Relaxed structures: In5N2P2As

Biaxial strain was applied to In5N2P2As in the (001) plane. Positive strain is tensile. Indices refer to the conventional cell of the ordered crystal (I-4m2). The atoms and the rest of the lattice relaxed, so that the only stress is the imposed one.

In5N2P2As (I-4m2), -2% biaxial strain in the (001) plane, relaxed in PBEsol (VASP):
{"group": "I-4m2", "cell": {"a": 3.865, "c": 28.308}, "sites": [["As", "2d", 0, 0.5, 0.75], ["In", "2a", 0, 0, 0], ["In", "4e", 0, 0, 0.1904], ["In", "4e", 0, 0, 0.3888], ["N", "4f", 0, 0.5, 0.1508], ["P", "4f", 0, 0.5, 0.5555]]}

In5N2P2As (I-4m2), -1% biaxial strain in the (001) plane, relaxed in PBEsol (VASP):
{"group": "I-4m2", "cell": {"a": 3.905, "c": 27.934}, "sites": [["As", "2d", 0, 0.5, 0.75], ["In", "2a", 0, 0, 0], ["In", "4e", 0, 0, 0.1905], ["In", "4e", 0, 0, 0.3884], ["N", "4f", 0, 0.5, 0.1509], ["P", "4f", 0, 0.5, 0.5557]]}

In5N2P2As (I-4m2), +1% biaxial strain in the (001) plane, relaxed in PBEsol (VASP):
{"group": "I-4m2", "cell": {"a": 3.984, "c": 27.228}, "sites": [["As", "2d", 0, 0.5, 0.75], ["In", "2a", 0, 0, 0], ["In", "4e", 0, 0, 0.1901], ["In", "4e", 0, 0, 0.3878], ["N", "4f", 0, 0.5, 0.1509], ["P", "4f", 0, 0.5, 0.556]]}

In5N2P2As (I-4m2), +2% biaxial strain in the (001) plane, relaxed in PBEsol (VASP):
{"group": "I-4m2", "cell": {"a": 4.023, "c": 26.846}, "sites": [["As", "2d", 0, 0.5, 0.75], ["In", "2a", 0, 0, 0], ["In", "4e", 0, 0, 0.19], ["In", "4e", 0, 0, 0.3875], ["N", "4f", 0, 0.5, 0.151], ["P", "4f", 0, 0.5, 0.5562]]}

In5N2P2As (I-4m2), +2% biaxial strain in the (001) plane, other dimensions held, relaxed in PBEsol (VASP):
{"group": "I-4m2", "cell": {"a": 4.023, "c": 27.584}, "sites": [["As", "2d", 0, 0.5, 0.75], ["In", "2a", 0, 0, 0], ["In", "4e", 0, 0, 0.1903], ["In", "4e", 0, 0, 0.3881], ["N", "4f", 0, 0.5, 0.1509], ["P", "4f", 0, 0.5, 0.5559]]}
